Relaxed structures: Hg3Zn5S8

A uniaxial stress strained Hg3Zn5S8 along [010]. Positive strain is tensile. Indices refer to the conventional cell of the ordered crystal (Pm). The atoms and the rest of the lattice relaxed, so that the only stress is the imposed one.

Hg3Zn5S8 (Pm), +1% uniaxial strain along [010], relaxed in LDA (VASP):
{"group": "Pm", "cell": {"a": 6.743, "b": 3.894, "c": 12.703, "beta": 90.14}, "sites": [["Hg", "1a", 0.1491, 0, 0.2425], ["Hg", "1a", 0.1596, 0, 0.7562], ["Hg", "1b", 0.3471, 0.5, 0.5004], ["S", "1a", 0.1454, 0, 0.5596], ["S", "1a", 0.1673, 0, 0.0449], ["S", "1a", 0.8065, 0, 0.3167], ["S", "1a", 0.8097, 0, 0.8193], ["S", "1b", 0.3501, 0.5, 0.3043], ["S", "1b", 0.3588, 0.5, 0.8204], ["S", "1b", 0.6733, 0.5, 0.0642], ["S", "1b", 0.6922, 0.5, 0.5704], ["Zn", "1a", 0.8266, 0, 0.4997], ["Zn", "1a", 0.8294, 0, 0.0011], ["Zn", "1b", 0.3439, 0.5, 0.0015], ["Zn", "1b", 0.6686, 0.5, 0.2465], ["Zn", "1b", 0.6723, 0.5, 0.7525]]}

Hg3Zn5S8 (Pm), +2% uniaxial strain along [010], relaxed in LDA (VASP):
{"group": "Pm", "cell": {"a": 6.712, "b": 3.933, "c": 12.677, "beta": 90.15}, "sites": [["Hg", "1a", 0.1494, 0, 0.2429], ["Hg", "1a", 0.1595, 0, 0.7567], ["Hg", "1b", 0.3466, 0.5, 0.501], ["S", "1a", 0.1473, 0, 0.5594], ["S", "1a", 0.1696, 0, 0.0447], ["S", "1a", 0.8043, 0, 0.3164], ["S", "1a", 0.8072, 0, 0.8191], ["S", "1b", 0.348, 0.5, 0.3041], ["S", "1b", 0.3566, 0.5, 0.82], ["S", "1b", 0.6755, 0.5, 0.0639], ["S", "1b", 0.6944, 0.5, 0.5701], ["Zn", "1a", 0.8267, 0, 0.4997], ["Zn", "1a", 0.8302, 0, 0.0012], ["Zn", "1b", 0.3445, 0.5, 0.0016], ["Zn", "1b", 0.6683, 0.5, 0.2467], ["Zn", "1b", 0.6722, 0.5, 0.7525]]}

Hg3Zn5S8 (Pm), +3% uniaxial strain along [010], relaxed in LDA (VASP):
{"group": "Pm", "cell": {"a": 6.681, "b": 3.971, "c": 12.65, "beta": 90.16}, "sites": [["Hg", "1a", 0.1499, 0, 0.2434], ["Hg", "1a", 0.1595, 0, 0.7572], ["Hg", "1b", 0.3462, 0.5, 0.5016], ["S", "1a", 0.1493, 0, 0.5591], ["S", "1a", 0.1716, 0, 0.0446], ["S", "1a", 0.802, 0, 0.3161], ["S", "1a", 0.8047, 0, 0.8188], ["S", "1b", 0.3458, 0.5, 0.304], ["S", "1b", 0.3544, 0.5, 0.8196], ["S", "1b", 0.6776, 0.5, 0.0637], ["S", "1b", 0.6967, 0.5, 0.5698], ["Zn", "1a", 0.8267, 0, 0.4996], ["Zn", "1a", 0.8308, 0, 0.0013], ["Zn", "1b", 0.345, 0.5, 0.0019], ["Zn", "1b", 0.6679, 0.5, 0.2467], ["Zn", "1b", 0.6719, 0.5, 0.7525]]}

Hg3Zn5S8 (Pm), +3% uniaxial strain along [010], other dimensions held, relaxed in LDA (VASP):
{"group": "Pm", "cell": {"a": 6.774, "b": 3.971, "c": 12.729, "beta": 90.15}, "sites": [["Hg", "1a", 0.1515, 0, 0.2437], ["Hg", "1a", 0.1599, 0, 0.7573], ["Hg", "1b", 0.3451, 0.5, 0.5017], ["S", "1a", 0.147, 0, 0.5593], ["S", "1a", 0.1692, 0, 0.0449], ["S", "1a", 0.8058, 0, 0.3158], ["S", "1a", 0.8077, 0, 0.8186], ["S", "1b", 0.3487, 0.5, 0.3042], ["S", "1b", 0.3563, 0.5, 0.8195], ["S", "1b", 0.6748, 0.5, 0.0636], ["S", "1b", 0.6932, 0.5, 0.5695], ["Zn", "1a", 0.8269, 0, 0.4998], ["Zn", "1a", 0.8301, 0, 0.0012], ["Zn", "1b", 0.3438, 0.5, 0.0015], ["Zn", "1b", 0.6683, 0.5, 0.2469], ["Zn", "1b", 0.6719, 0.5, 0.7526]]}
